Relaxed structures: BeO

Films of BeO with (001) faces were cut to different thicknesses. Each has the bulk's composition, and bare surfaces. The in-plane lattice was held at the bulk's, and all atoms relaxed.

The (001) surface of BeO (P42/mnm), 4.0 Å film, relaxed in PBEsol (VASP):
12
Lattice="4.6137 0 0 0 4.6137 0 0 0 15.6903" pbc="T T F"
O 3.762 0.852 6.513
O 0.852 3.762 6.513
Be 0.701 0.701 6.667
Be 3.913 3.913 6.667
O 1.447 1.447 7.845
Be 3.122 1.492 7.845
Be 1.492 3.122 7.845
O 3.167 3.167 7.845
Be 0.701 0.701 9.023
Be 3.913 3.913 9.023
O 3.762 0.852 9.177
O 0.852 3.762 9.177

The (001) surface of BeO (P42/mnm), 6.7 Å film, relaxed in PBEsol (VASP):
20
Lattice="4.6137 0 0 0 4.6137 0 0 0 18.3806" pbc="T T F"
O 3.765 0.849 6.518
O 0.849 3.765 6.518
Be 0.698 0.698 6.689
Be 3.916 3.916 6.689
O 1.445 1.445 7.834
Be 3.113 1.5 7.8
Be 1.5 3.113 7.8
O 3.169 3.169 7.834
Be 0.801 0.801 9.19
O 3.74 0.874 9.19
O 0.874 3.74 9.19
Be 3.813 3.813 9.19
O 1.445 1.445 10.547
O 3.169 3.169 10.547
Be 3.113 1.5 10.581
Be 1.5 3.113 10.581
Be 0.698 0.698 11.692
Be 3.916 3.916 11.692
O 3.765 0.849 11.863
O 0.849 3.765 11.863

The (001) surface of BeO (P42/mnm), 9.4 Å film, relaxed in PBEsol (VASP):
28
Lattice="4.6137 0 0 0 4.6137 0 0 0 21.0709" pbc="T T F"
O 3.765 0.848 6.517
O 0.848 3.765 6.517
Be 0.698 0.698 6.69
Be 3.916 3.916 6.69
O 1.444 1.444 7.834
Be 3.112 1.501 7.795
Be 1.501 3.112 7.795
O 3.169 3.169 7.834
Be 0.8 0.8 9.2
O 3.741 0.872 9.189
O 0.872 3.741 9.189
Be 3.814 3.814 9.2
O 1.437 1.437 10.535
Be 3.109 1.505 10.535
Be 1.505 3.109 10.535
O 3.176 3.176 10.535
Be 0.8 0.8 11.871
O 3.741 0.872 11.882
O 0.872 3.741 11.882
Be 3.814 3.814 11.871
O 1.444 1.444 13.237
O 3.169 3.169 13.237
Be 3.112 1.501 13.276
Be 1.501 3.112 13.276
Be 0.698 0.698 14.381
Be 3.916 3.916 14.381
O 3.765 0.848 14.554
O 0.848 3.765 14.554

The (001) surface of BeO (P42/mnm), 12.1 Å film, relaxed in PBEsol (VASP):
36
Lattice="4.6137 0 0 0 4.6137 0 0 0 23.7612" pbc="T T F"
O 3.765 0.848 6.516
O 0.848 3.765 6.516
Be 0.698 0.698 6.689
Be 3.916 3.916 6.689
O 1.444 1.444 7.833
Be 3.112 1.502 7.794
Be 1.502 3.112 7.794
O 3.169 3.169 7.833
Be 0.8 0.8 9.2
O 3.742 0.872 9.188
O 0.872 3.742 9.188
Be 3.813 3.813 9.2
O 1.437 1.437 10.536
Be 3.108 1.506 10.531
Be 1.506 3.108 10.531
O 3.177 3.177 10.536
Be 0.8 0.8 11.881
O 3.743 0.871 11.881
O 0.871 3.743 11.881
Be 3.814 3.814 11.881
O 1.437 1.437 13.226
Be 3.108 1.506 13.23
Be 1.506 3.108 13.23
O 3.177 3.177 13.226
Be 0.8 0.8 14.561
O 3.742 0.872 14.573
O 0.872 3.742 14.573
Be 3.813 3.813 14.561
O 1.444 1.444 15.928
O 3.169 3.169 15.928
Be 3.112 1.502 15.967
Be 1.502 3.112 15.967
Be 0.698 0.698 17.072
Be 3.916 3.916 17.072
O 3.765 0.848 17.245
O 0.848 3.765 17.245
